Relaxed structures: InGaAl3P5

One point defect at a time was put into InGaAl3P5: P vacancy (site 2 of 5); H interstitial. The perfect cell has 30 atoms. Its lattice was held, and the atoms relaxed.

A neutral P vacancy (site 2 of 5) in InGaAl3P5 (Cm), 30-atom cell, spin-polarized, relaxed in r2SCAN (VASP):
29
Lattice="5.8857 3.3981 0 5.8857 -3.3981 0 0 -2.2654 -16.0695" pbc="T T T"
In 3.934 -2.263 -16.034
In 7.848 -2.294 -16.045
In 11.762 -2.263 -16.034
P 1.962 -1.173 -14.978
P 5.916 -1.126 -14.996
P 9.779 -1.126 -14.996
Al 1.962 -1.214 -12.605
Al 5.949 -1.11 -12.631
Al 9.746 -1.11 -12.631
P 5.877 -3.405 -11.96
P 3.932 -0.007 -11.96
Al 7.848 0.021 -9.951
Al 5.884 -3.388 -9.605
Al 3.925 0.011 -9.605
P 3.88 -2.279 -8.916
P 7.848 -2.202 -8.925
P 5.93 1.119 -8.916
Al 3.896 -2.276 -6.523
Al 7.848 -2.235 -6.528
Al 5.914 1.122 -6.523
P 1.962 -1.114 -5.724
P 5.871 -1.14 -5.738
P 9.825 -1.14 -5.738
Ga 1.962 -1.124 -3.327
Ga 5.881 -1.135 -3.349
Ga 9.814 -1.135 -3.349
P 7.848 -0.007 -2.554
P 5.878 -3.393 -2.54
P 3.931 0.005 -2.54

A neutral P vacancy (site 2 of 5) in InGaAl3P5 (Cm), 30-atom cell, spin-polarized, relaxed in PBEsol (VASP):
29
Lattice="5.8777 3.3935 0 5.8777 -3.3935 0 0 -2.2623 -16.0395" pbc="T T T"
In 3.928 -2.258 -15.999
In 7.837 -2.28 -16.018
In 11.746 -2.258 -15.999
P 5.91 -1.121 -14.96
P 9.763 -1.121 -14.96
P 1.959 -1.163 -14.95
Al 1.959 -1.24 -12.575
Al 5.98 -1.085 -12.588
Al 9.693 -1.085 -12.588
P 5.868 -3.398 -11.949
P 3.928 -0.005 -11.949
Al 7.837 0.011 -9.972
Al 5.875 -3.386 -9.592
Al 3.921 0.007 -9.592
P 3.864 -2.285 -8.912
P 7.837 -2.194 -8.917
P 5.932 1.109 -8.912
Al 3.887 -2.279 -6.516
Al 7.837 -2.231 -6.518
Al 5.909 1.115 -6.516
P 1.959 -1.112 -5.71
P 5.859 -1.143 -5.723
P 9.815 -1.143 -5.723
Ga 1.959 -1.123 -3.316
Ga 5.872 -1.135 -3.335
Ga 9.802 -1.135 -3.335
P 5.87 -3.389 -2.527
P 3.926 0.004 -2.527
P 7.837 -0.008 -2.548

A neutral H interstitial in InGaAl3P5 (Cm), 30-atom cell, relaxed in r2SCAN (VASP):
31
Lattice="5.8857 3.3981 0 5.8857 -3.3981 0 0 -2.2654 -16.0695" pbc="T T T"
P 5.891 -1.198 -15.167
P 9.862 -1.118 -15.164
P 7.617 -4.405 -15.056
H 6.37 -3.675 -14.661
Al 5.943 -1.179 -12.811
Al 9.869 -1.175 -12.809
Al 2.022 -1.178 -12.719
P 5.931 -3.434 -12.009
P 7.907 -0.057 -12.038
P 3.994 -0.038 -12.038
Al 5.926 -3.429 -9.655
Al 3.98 -0.034 -9.671
Al 7.899 -0.042 -9.672
P 3.966 -2.296 -8.906
P 7.899 -2.303 -8.912
P 5.939 1.096 -8.909
Al 7.898 -2.301 -6.551
Al 3.973 -2.299 -6.546
Al 5.937 1.093 -6.547
P 2.012 -1.166 -5.8
P 5.937 -1.171 -5.792
P 9.86 -1.169 -5.803
Ga 2.021 -1.155 -3.445
Ga 5.93 -1.154 -3.426
Ga 9.864 -1.17 -3.447
P 5.938 -3.432 -2.689
P 3.969 -0.022 -2.659
P 7.907 -0.024 -2.692
In 7.921 0.06 -0.166
In 5.864 3.294 -0.163
In 3.853 0.031 -0.092

A neutral H interstitial in InGaAl3P5 (Cm), 30-atom cell, relaxed in PBEsol (VASP):
31
Lattice="5.8777 3.3935 0 5.8777 -3.3935 0 0 -2.2623 -16.0395" pbc="T T T"
P 5.885 -1.221 -15.148
P 9.871 -1.105 -15.145
P 7.59 -4.387 -15.034
H 6.31 -3.635 -14.652
Al 5.939 -1.179 -12.792
Al 9.861 -1.174 -12.79
Al 2.02 -1.176 -12.7
P 5.925 -3.43 -11.99
P 7.9 -0.058 -12.022
P 3.992 -0.039 -12.023
Al 3.975 -0.032 -9.655
Al 7.889 -0.041 -9.655
Al 5.919 -3.424 -9.635
P 3.961 -2.291 -8.889
P 7.89 -2.298 -8.894
P 5.933 1.094 -8.892
Al 3.97 -2.295 -6.528
Al 7.886 -2.297 -6.533
Al 5.93 1.087 -6.529
P 2.01 -1.166 -5.783
P 5.929 -1.171 -5.764
P 9.848 -1.169 -5.788
Ga 2.022 -1.159 -3.435
Ga 5.921 -1.158 -3.4
Ga 9.854 -1.175 -3.439
P 5.932 -3.435 -2.681
P 7.9 -0.029 -2.687
P 3.96 -0.024 -2.645
In 7.931 0.067 -0.17
In 5.862 3.27 -0.165
In 3.824 0.045 -0.09
